Relaxed structures: Sn2Re2Se5Te3

Hydrostatic pressure was applied to Sn2Re2Se5Te3. The atoms and the lattice relaxed at each pressure.

Sn2Re2Se5Te3 (P3m1), unstable to distortion according to a learned potential, relaxed in r2SCAN+rVV10 (VASP):
{"group": "P3m1", "cell": {"a": 3.63, "c": 26.489}, "sites": [["Re", "1a", 0, 0, 0.8834], ["Re", "1c", "2/3", "1/3", 0.1255], ["Se", "1a", 0, 0, 0.5488], ["Se", "1c", "2/3", "1/3", 0.3037], ["Se", "1c", "2/3", "1/3", 0.4346], ["Se", "1c", "2/3", "1/3", 0.8273], ["Se", "1c", "2/3", "1/3", 0.939], ["Sn", "1a", 0, 0, 0.3699], ["Sn", "1c", "2/3", "1/3", 0.6121], ["Te", "1a", 0, 0, 0.0623], ["Te", "1a", 0, 0, 0.1894], ["Te", "1a", 0, 0, 0.7042]]}

Sn2Re2Se5Te3 (P3m1), unstable to distortion according to a learned potential, relaxed in rev-vdW-DF2 (Quantum ESPRESSO):
{"group": "P3m1", "cell": {"a": 3.63, "c": 26.337}, "sites": [["Re", "1a", 0, 0, 0.8837], ["Re", "1c", "2/3", "1/3", 0.1269], ["Se", "1a", 0, 0, 0.5455], ["Se", "1c", "2/3", "1/3", 0.3021], ["Se", "1c", "2/3", "1/3", 0.4355], ["Se", "1c", "2/3", "1/3", 0.827], ["Se", "1c", "2/3", "1/3", 0.9397], ["Sn", "1a", 0, 0, 0.3697], ["Sn", "1c", "2/3", "1/3", 0.6099], ["Te", "1a", 0, 0, 0.0627], ["Te", "1a", 0, 0, 0.192], ["Te", "1a", 0, 0, 0.7052]]}

Sn2Re2Se5Te3 (P3m1), at 2 GPa, relaxed in r2SCAN+rVV10 (VASP):
{"group": "P3m1", "cell": {"a": 3.6, "c": 25.699}, "sites": [["Re", "1a", 0, 0, 0.8828], ["Re", "1c", "2/3", "1/3", 0.1253], ["Se", "1a", 0, 0, 0.5465], ["Se", "1c", "2/3", "1/3", 0.3025], ["Se", "1c", "2/3", "1/3", 0.4376], ["Se", "1c", "2/3", "1/3", 0.8249], ["Se", "1c", "2/3", "1/3", 0.9402], ["Sn", "1a", 0, 0, 0.3709], ["Sn", "1c", "2/3", "1/3", 0.6121], ["Te", "1a", 0, 0, 0.0599], ["Te", "1a", 0, 0, 0.1915], ["Te", "1a", 0, 0, 0.7056]]}

Sn2Re2Se5Te3 (P3m1), at 2 GPa, relaxed in rev-vdW-DF2 (Quantum ESPRESSO):
{"group": "P3m1", "cell": {"a": 3.597, "c": 25.569}, "sites": [["Re", "1a", 0, 0, 0.8832], ["Re", "1c", "2/3", "1/3", 0.1261], ["Se", "1a", 0, 0, 0.5438], ["Se", "1c", "2/3", "1/3", 0.3009], ["Se", "1c", "2/3", "1/3", 0.4387], ["Se", "1c", "2/3", "1/3", 0.8245], ["Se", "1c", "2/3", "1/3", 0.9409], ["Sn", "1a", 0, 0, 0.3708], ["Sn", "1c", "2/3", "1/3", 0.6106], ["Te", "1a", 0, 0, 0.0598], ["Te", "1a", 0, 0, 0.1937], ["Te", "1a", 0, 0, 0.7069]]}

Sn2Re2Se5Te3 (P3m1), at 4 GPa, relaxed in r2SCAN+rVV10 (VASP):
{"group": "P3m1", "cell": {"a": 3.574, "c": 25.21}, "sites": [["Re", "1a", 0, 0, 0.8825], ["Re", "1c", "2/3", "1/3", 0.1252], ["Se", "1a", 0, 0, 0.5454], ["Se", "1c", "2/3", "1/3", 0.3016], ["Se", "1c", "2/3", "1/3", 0.4394], ["Se", "1c", "2/3", "1/3", 0.8233], ["Se", "1c", "2/3", "1/3", 0.941], ["Sn", "1a", 0, 0, 0.3715], ["Sn", "1c", "2/3", "1/3", 0.6124], ["Te", "1a", 0, 0, 0.0583], ["Te", "1a", 0, 0, 0.193], ["Te", "1a", 0, 0, 0.7065]]}

Sn2Re2Se5Te3 (P3m1), at 4 GPa, relaxed in rev-vdW-DF2 (Quantum ESPRESSO):
{"group": "P3m1", "cell": {"a": 3.566, "c": 25.134}, "sites": [["Re", "1a", 0, 0, 0.8828], ["Re", "1c", "2/3", "1/3", 0.1257], ["Se", "1a", 0, 0, 0.5428], ["Se", "1c", "2/3", "1/3", 0.3001], ["Se", "1c", "2/3", "1/3", 0.4406], ["Se", "1c", "2/3", "1/3", 0.8229], ["Se", "1c", "2/3", "1/3", 0.9417], ["Sn", "1a", 0, 0, 0.3714], ["Sn", "1c", "2/3", "1/3", 0.6112], ["Te", "1a", 0, 0, 0.0579], ["Te", "1a", 0, 0, 0.1949], ["Te", "1a", 0, 0, 0.708]]}

Sn2Re2Se5Te3 (P3m1), at 6 GPa, relaxed in r2SCAN+rVV10 (VASP):
{"group": "P3m1", "cell": {"a": 3.549, "c": 24.851}, "sites": [["Re", "1a", 0, 0, 0.882], ["Re", "1c", "2/3", "1/3", 0.125], ["Se", "1a", 0, 0, 0.5448], ["Se", "1c", "2/3", "1/3", 0.3009], ["Se", "1c", "2/3", "1/3", 0.4408], ["Se", "1c", "2/3", "1/3", 0.8218], ["Se", "1c", "2/3", "1/3", 0.9414], ["Sn", "1a", 0, 0, 0.3719], ["Sn", "1c", "2/3", "1/3", 0.613], ["Te", "1a", 0, 0, 0.057], ["Te", "1a", 0, 0, 0.1941], ["Te", "1a", 0, 0, 0.7071]]}

Sn2Re2Se5Te3 (P3m1), at 6 GPa, relaxed in rev-vdW-DF2 (Quantum ESPRESSO):
{"group": "P3m1", "cell": {"a": 3.534, "c": 24.848}, "sites": [["Re", "1a", 0, 0, 0.8826], ["Re", "1c", "2/3", "1/3", 0.1253], ["Se", "1a", 0, 0, 0.5421], ["Se", "1c", "2/3", "1/3", 0.2995], ["Se", "1c", "2/3", "1/3", 0.4421], ["Se", "1c", "2/3", "1/3", 0.8216], ["Se", "1c", "2/3", "1/3", 0.9423], ["Sn", "1a", 0, 0, 0.3719], ["Sn", "1c", "2/3", "1/3", 0.6117], ["Te", "1a", 0, 0, 0.0563], ["Te", "1a", 0, 0, 0.1958], ["Te", "1a", 0, 0, 0.7088]]}
